Computed properties of RuZnGa2 (P4/mmm)

This crystal was modelled from RuIrGa2 (P4/mmm) by replacing Ir by Zn.

Method
Structure relaxed by PBEsol in our DFT code.

Computing times, on virtual CPUs of a shared AMD EPYC server
Method | k-points | One run
PBEsol (our DFT code) | 9×9×13 | 18 s on 1 CPU
r2SCAN (our DFT code) | 9×9×13 | 18 s on 1 CPU
HSE06 (our DFT code) | 7×7×11 | 37 s on 2 CPUs
HSEsol+SOC (our DFT code) | 7×7×11 | 71 s on 8 CPUs
PBEsol+DMFT (w2dynamics) | 18×14×14 | not given
One run is the wall time to compute the 4-atom cell from scratch, at fixed geometry with those k-points, plus any analysis of its bands, orbitals and charges, which differs between methods. DMFT's k-points and times are for primitive cells, which can have fewer atoms, and one run covers its bands and all the iterations of its loop.

A machine-learned potential finds that this structure, once disturbed, distorts and gains at least 155 meV per atom. The plasma energy is the unscreened one, from the bands' slopes on the Fermi surface, which was sampled on a fine grid of its own, and not on the k-mesh. It is not the plasmon's energy, which is shifted by transitions between bands. Among metals that have been measured, Drude fits to optical data mostly come within 10% of such values for simple and noble metals. They are up to about 40% lower for transition metals and their compounds, and lower still for strongly correlated ones. The mean over directions is a root mean square. The product ρλ of resistivity and mean free path follows from the Fermi surface alone, which was sampled on a fine grid of its own, and not on the k-mesh. It assumes one mean free path λ for all electrons, and gives neither ρ nor λ by itself. The smaller it is, the less resistivity a thin film's or wire's surfaces add. As a guide to real films it is rough: among metals that have been measured, fits to resistivity against thickness match it for some, and are larger for most, at times tenfold. The mean over directions is a harmonic one.

Structure
data_RuZnGa2
_symmetry_space_group_name_H-M 'P4/mmm'
_symmetry_Int_Tables_number 123
_cell_length_a 4.025
_cell_length_b 4.025
_cell_length_c 3.422
_cell_angle_alpha 90
_cell_angle_beta 90
_cell_angle_gamma 90
loop_
_atom_site_label
_atom_site_fract_x
_atom_site_fract_y
_atom_site_fract_z
Ga1 0 0.5 0.5
Ru1 0 0 0
Zn1 0.5 0.5 0

Stability
At 0 K, PBEsol finds almost no stiffness against one strain.

Properties
Property | PBEsol
Formation energy (eV/atom) | −0.086
Volume per atom (Å³) | 13.86
Drude plasma energy (mean over directions), in eV | 5.66
Resistivity times mean free path, ρλ (mean over directions), in 10⁻¹⁶ Ω m² | 9.62

It has no band gap in PBEsol. It has none in HSE06 or HSEsol+SOC either. GAM in the program VASP disagrees on the formation energy, giving −0.337 eV/atom. Dynamical mean-field theory (PBEsol+DMFT in w2dynamics; U = 4.7 eV and J = 0.62 eV on Ru d) describes the paramagnet at 600 K. Such results depend on U and J. The paramagnet is a Fermi liquid. It has a mass enhancement of 1.1 and no large unscreened d moment.